Relaxed structures from a DFT study of P on As's site in BAs (F-43m); neutral

They can include metastable forms, forms that only their symmetry keeps from distorting, and reference structures, such as a clean host or a free molecule. Many lattices were held, and may come from another functional.

A supercell with the defect (31 As, 32 B and 1 P atoms), relaxed in r2SCAN:
64
Lattice="0 9.573 0 -9.573 0 0 0 0 9.573" pbc="T T T"
B -9.527 0.046 0.044
B -7.224 2.349 0.044
P -8.377 1.196 1.197
As -3.591 1.196 1.197
As -5.995 3.578 1.201
As -1.186 3.578 1.194
As -8.377 5.982 1.197
As -3.591 5.982 1.197
As -5.995 8.387 1.194
As -1.186 8.387 1.201
B -7.224 0.046 2.347
B -9.527 2.349 2.347
B -2.392 0 2.393
B -4.786 2.395 2.393
B -7.178 4.787 2.393
B -2.386 4.781 2.393
B -4.792 7.187 2.393
B 0 7.181 2.393
As -5.995 1.2 3.58
As -1.186 1.192 3.58
As -8.373 3.578 3.58
As -3.59 3.589 3.59
As -5.984 5.983 3.59
As -1.197 5.981 3.59
As -8.381 8.387 3.58
As -3.592 8.376 3.59
B -4.792 0 4.78
B 0 0 4.786
B -7.178 2.395 4.786
B -2.386 2.395 4.78
B -4.785 4.788 4.786
B 0 4.781 4.78
B -7.178 7.187 4.78
B -2.393 7.18 4.786
As -8.377 1.196 5.984
As -3.591 1.196 5.984
As -5.984 3.589 5.985
As -1.197 3.589 5.983
As -8.377 5.982 5.984
As -3.591 5.982 5.984
As -5.984 8.376 5.983
As -1.197 8.376 5.985
B -7.178 0 7.179
B -2.386 0 7.185
B -4.792 2.395 7.185
B 0 2.395 7.179
B -7.178 4.781 7.185
B -2.393 4.788 7.179
B -4.785 7.18 7.179
B 0 7.187 7.185
As -5.995 1.192 8.388
As -1.186 1.2 8.388
As -8.381 3.578 8.388
As -3.592 3.589 8.378
As -5.984 5.981 8.378
As -1.197 5.983 8.378
As -8.374 8.387 8.388
As -3.59 8.376 8.378
B -4.786 0 9.571
B -2.392 2.395 9.571
B -4.792 4.781 9.571
B 0 4.787 9.571
B -7.178 7.181 9.571
B -2.386 7.187 9.571

A supercell with the defect (107 As, 108 B and 1 P atoms), relaxed in r2SCAN:
216
Lattice="0 14.3596 0 -14.3596 0 0 0 0 14.3596" pbc="T T T"
B -14.313 0.047 0.046
B -9.574 -0.001 -0.001
B -4.785 0.001 0
B -12.013 2.346 0.047
B -7.18 2.393 0
B -2.392 2.394 -0.001
B -9.582 4.777 0
B -4.786 4.786 0
B -0.001 4.786 -0.001
B -11.967 7.179 0
B -7.182 7.178 0
B -2.392 7.179 0
B -9.574 9.574 0
B -4.784 9.576 0
B 0.001 9.574 0
B -11.965 11.968 -0.001
B -7.18 11.967 0
B -2.384 11.976 0
P -13.163 1.196 1.197
As -8.378 1.196 1.197
As -3.589 1.196 1.197
As -10.783 3.577 1.201
As -5.983 3.589 1.197
As -1.184 3.577 1.193
As -13.163 5.981 1.197
As -8.382 5.978 1.198
As -3.585 5.978 1.196
As -10.77 8.376 1.197
As -5.983 8.376 1.197
As -1.196 8.376 1.197
As -13.163 10.771 1.197
As -8.382 10.774 1.196
As -3.585 10.774 1.197
As -10.783 13.176 1.193
As -5.983 13.163 1.197
As -1.184 13.176 1.2
B -12.012 0.047 2.346
B -14.313 2.347 2.346
B -7.18 0.001 2.392
B -2.392 -0.001 2.394
B -9.574 2.394 2.394
B -4.785 2.393 2.392
B -11.965 4.786 2.394
B -7.18 4.786 2.393
B -2.384 4.777 2.393
B -9.574 7.179 2.393
B -4.784 7.178 2.393
B 0.001 7.179 2.392
B -11.967 9.574 2.392
B -7.182 9.576 2.393
B -2.392 9.574 2.393
B -9.582 11.976 2.393
B -4.786 11.967 2.393
B -0.001 11.968 2.394
As -10.783 1.2 3.577
As -5.983 1.196 3.59
As -1.184 1.193 3.577
As -13.159 3.577 3.577
As -8.377 3.59 3.59
As -3.588 3.588 3.589
As -10.77 5.983 3.59
As -5.983 5.982 3.589
As -1.195 5.98 3.589
As -13.163 8.376 3.59
As -8.377 8.377 3.589
As -3.589 8.376 3.589
As -10.771 10.772 3.589
As -5.984 10.77 3.589
As -1.197 10.77 3.59
As -13.167 13.176 3.577
As -8.379 13.164 3.589
As -3.59 13.163 3.59
B -9.582 0.001 4.777
B -4.786 0 4.785
B -0.001 -0.001 4.785
B -11.965 2.394 4.785
B -7.18 2.393 4.785
B -2.384 2.393 4.777
B -9.573 4.787 4.786
B -4.785 4.786 4.785
B 0.001 4.777 4.777
B -11.966 7.179 4.785
B -7.179 7.18 4.786
B -2.392 7.179 4.785
B -9.574 9.575 4.785
B -4.786 9.573 4.786
B 0 9.574 4.785
B -11.966 11.976 4.777
B -7.181 11.968 4.785
B -2.393 11.966 4.786
As -13.163 1.196 5.982
As -8.382 1.197 5.978
As -3.585 1.196 5.978
As -10.77 3.59 5.983
As -5.983 3.589 5.983
As -1.195 3.588 5.981
As -13.163 5.978 5.978
As -8.377 5.983 5.983
As -3.59 5.982 5.983
As -10.771 8.377 5.983
As -5.983 8.376 5.983
As -1.196 8.376 5.983
As -13.164 10.774 5.978
As -8.377 10.77 5.983
As -3.59 10.769 5.983
As -10.771 13.164 5.981
As -5.984 13.163 5.983
As -1.197 13.163 5.983
B -11.967 0.001 7.179
B -7.182 0 7.177
B -2.392 0 7.179
B -9.574 2.393 7.179
B -4.784 2.393 7.177
B 0.001 2.393 7.179
B -11.966 4.786 7.179
B -7.179 4.786 7.18
B -2.392 4.786 7.178
B -9.573 7.18 7.18
B -4.786 7.18 7.179
B 0 7.178 7.177
B -11.966 9.576 7.177
B -7.18 9.573 7.179
B -2.393 9.573 7.18
B -9.574 11.968 7.178
B -4.786 11.967 7.18
B 0 11.967 7.179
As -10.77 1.196 8.377
As -5.983 1.196 8.377
As -1.196 1.196 8.377
As -13.163 3.589 8.377
As -8.377 3.589 8.377
As -3.589 3.589 8.376
As -10.771 5.982 8.377
As -5.983 5.983 8.377
As -1.196 5.982 8.376
As -13.163 8.376 8.377
As -8.377 8.376 8.377
As -3.59 8.376 8.377
As -10.771 10.77 8.376
As -5.983 10.77 8.377
As -1.196 10.77 8.377
As -13.163 13.163 8.377
As -8.377 13.163 8.376
As -3.589 13.163 8.377
B -9.574 0 9.573
B -4.784 0 9.575
B 0.001 0.001 9.574
B -11.967 2.393 9.574
B -7.182 2.393 9.575
B -2.392 2.393 9.573
B -9.574 4.786 9.574
B -4.786 4.786 9.573
B 0 4.786 9.573
B -11.966 7.178 9.575
B -7.18 7.18 9.573
B -2.393 7.18 9.573
B -9.573 9.573 9.573
B -4.786 9.573 9.573
B 0 9.576 9.575
B -11.966 11.967 9.573
B -7.179 11.967 9.573
B -2.392 11.968 9.574
As -13.163 1.196 10.771
As -8.382 1.196 10.775
As -3.585 1.197 10.775
As -10.771 3.588 10.773
As -5.984 3.589 10.771
As -1.197 3.59 10.77
As -13.164 5.978 10.775
As -8.377 5.982 10.77
As -3.59 5.983 10.77
As -10.771 8.376 10.771
As -5.983 8.376 10.77
As -1.196 8.377 10.771
As -13.163 10.774 10.775
As -8.377 10.769 10.77
As -3.59 10.77 10.77
As -10.77 13.163 10.77
As -5.983 13.163 10.771
As -1.195 13.164 10.773
B -11.965 -0.001 11.967
B -7.18 0 11.967
B -2.384 0.001 11.975
B -9.582 2.393 11.975
B -4.786 2.393 11.967
B -0.001 2.394 11.967
B -11.967 4.778 11.975
B -7.181 4.786 11.967
B -2.393 4.787 11.966
B -9.574 7.179 11.967
B -4.786 7.18 11.967
B 0 7.179 11.967
B -11.966 9.574 11.967
B -7.179 9.573 11.967
B -2.392 9.575 11.967
B -9.573 11.966 11.966
B -4.785 11.968 11.967
B 0.001 11.976 11.975
As -10.783 1.193 13.176
As -5.983 1.196 13.164
As -1.184 1.2 13.176
As -13.167 3.577 13.176
As -8.379 3.588 13.165
As -3.59 3.59 13.163
As -10.771 5.98 13.165
As -5.984 5.982 13.164
As -1.197 5.983 13.163
As -13.163 8.376 13.164
As -8.377 8.376 13.164
As -3.589 8.377 13.164
As -10.77 10.77 13.163
As -5.983 10.77 13.164
As -1.195 10.772 13.165
As -13.159 13.176 13.176
As -8.377 13.163 13.163
As -3.587 13.164 13.165

A supercell with the defect (31 As, 32 B and 1 P atoms), relaxed in HSE06 with r2SCAN's correction to the forces for the k-mesh:
64
Lattice="0 9.5368 0 -9.5368 0 0 0 0 9.5368" pbc="T T T"
B -9.491 0.045 0.043
B -7.196 2.341 0.043
P -8.346 1.191 1.193
As -3.577 1.191 1.193
As -5.973 3.564 1.196
As -1.182 3.564 1.19
As -8.346 5.959 1.193
As -3.577 5.959 1.193
As -5.973 8.355 1.19
As -1.182 8.355 1.197
B -7.196 0.045 2.339
B -9.491 2.341 2.339
B -2.383 0 2.384
B -4.767 2.386 2.384
B -7.151 4.769 2.384
B -2.377 4.763 2.384
B -4.774 7.16 2.384
B 0 7.154 2.384
As -5.973 1.194 3.566
As -1.182 1.187 3.566
As -8.342 3.564 3.566
As -3.576 3.575 3.577
As -5.962 5.96 3.577
As -1.193 5.959 3.577
As -3.578 8.344 3.577
As -8.349 8.355 3.566
B -4.773 0.001 4.761
B 0 0 4.767
B -7.151 2.386 4.767
B -2.377 2.386 4.761
B -4.767 4.77 4.768
B 0.001 4.763 4.761
B -7.151 7.16 4.761
B -2.383 7.153 4.768
As -8.346 1.191 5.961
As -3.577 1.191 5.962
As -5.962 3.575 5.962
As -1.193 3.575 5.961
As -8.346 5.959 5.962
As -3.577 5.96 5.961
As -5.962 8.344 5.961
As -1.193 8.344 5.962
B -7.151 0 7.152
B -2.377 0.001 7.158
B -4.773 2.386 7.158
B 0 2.386 7.152
B -7.151 4.763 7.158
B -2.383 4.77 7.151
B -4.767 7.153 7.151
B 0.001 7.16 7.158
As -3.578 3.575 8.346
As -5.962 5.959 8.346
As -1.193 5.96 8.346
As -3.576 8.344 8.346
As -5.973 1.188 8.357
As -1.182 1.194 8.357
As -8.349 3.564 8.357
As -8.342 8.355 8.357
B -4.767 0 9.535
B -2.383 2.386 9.535
B -4.773 4.763 9.535
B 0 4.769 9.535
B -7.151 7.154 9.535
B -2.377 7.16 9.535

A supercell with the defect (31 As, 32 B and 1 P atoms), relaxed in PBEsol with r2SCAN's correction to the forces for the k-mesh:
64
Lattice="0 9.5552 0 -9.5552 0 0 0 0 9.5552" pbc="T T T"
B -9.508 0.047 0.045
B -7.212 2.343 0.046
P -8.362 1.193 1.195
As -3.584 1.193 1.195
As -5.985 3.571 1.198
As -1.184 3.57 1.192
As -8.362 5.971 1.195
As -3.584 5.971 1.195
As -5.985 8.372 1.192
As -1.184 8.372 1.199
B -7.212 0.047 2.341
B -9.508 2.343 2.341
B -2.388 0 2.388
B -4.777 2.39 2.388
B -7.165 4.778 2.388
B -2.381 4.772 2.388
B -4.783 7.174 2.388
B 0 7.167 2.388
As -5.985 1.197 3.572
As -1.184 1.19 3.573
As -8.358 3.57 3.572
As -3.583 3.582 3.584
As -5.973 5.972 3.584
As -1.195 5.97 3.584
As -8.365 8.371 3.572
As -3.585 8.36 3.584
B -4.783 0.001 4.77
B 0 0 4.777
B -7.165 2.39 4.776
B -2.382 2.39 4.77
B -4.776 4.779 4.777
B 0.001 4.772 4.77
B -7.165 7.174 4.77
B -2.388 7.167 4.777
As -8.362 1.193 5.973
As -3.584 1.193 5.973
As -5.973 3.582 5.974
As -1.195 3.582 5.972
As -8.362 5.971 5.973
As -3.584 5.971 5.973
As -5.973 8.36 5.972
As -1.195 8.36 5.974
B -7.165 0 7.166
B -2.381 0.001 7.172
B -4.783 2.39 7.172
B 0 2.39 7.166
B -7.165 4.772 7.172
B -2.388 4.779 7.165
B -4.776 7.167 7.165
B 0.001 7.174 7.172
As -5.985 1.19 8.373
As -1.184 1.197 8.373
As -8.365 3.571 8.373
As -3.585 3.582 8.362
As -5.973 5.97 8.362
As -1.195 5.972 8.362
As -8.358 8.372 8.374
As -3.583 8.36 8.362
B -4.777 0 9.554
B -2.388 2.39 9.554
B -4.783 4.772 9.554
B 0 4.778 9.554
B -7.165 7.167 9.554
B -2.382 7.174 9.554
